Relaxed structures: ZrNCl

One point defect at a time was put into ZrNCl: Zr vacancy; Cl interstitial. The perfect cell has 24 atoms. Its lattice was held, and the atoms relaxed.

A neutral Cl interstitial in ZrNCl (R-3m), 24-atom cell, spin-polarized, relaxed in PBE+D3(BJ) (VASP):
25
Lattice="7.2033 0 0 3.6016 -6.2382 0 -3.6016 2.0794 -9.1757" pbc="T T T"
Cl 5.413 -1.615 -8.366
Cl 0.501 -2.2 -7.697
Cl 3.129 -2.209 -7.707
Cl 1.825 1.08 -7.634
Cl -1.776 1.198 -7.567
Zr 5.43 -0.969 -5.867
Zr 3.618 -4.131 -5.827
Zr 7.234 -4.132 -5.827
Zr 1.825 -1.017 -5.795
N 5.426 -3.064 -5.459
N 0.021 0.011 -5.408
N 3.631 0.008 -5.411
N 1.824 -3.109 -5.296
N 3.646 -4.154 -3.671
N 7.206 -4.156 -3.672
N 5.427 -1.037 -3.688
N 1.826 -1.032 -3.646
Zr 1.825 -3.119 -3.196
Zr 5.426 -3.096 -3.244
Zr 0.022 0 -3.229
Zr 3.629 -0.001 -3.23
Cl 9.029 -5.305 -1.528
Cl 5.426 -5.204 -1.445
Cl 3.649 -2.071 -1.431
Cl 7.203 -2.07 -1.432
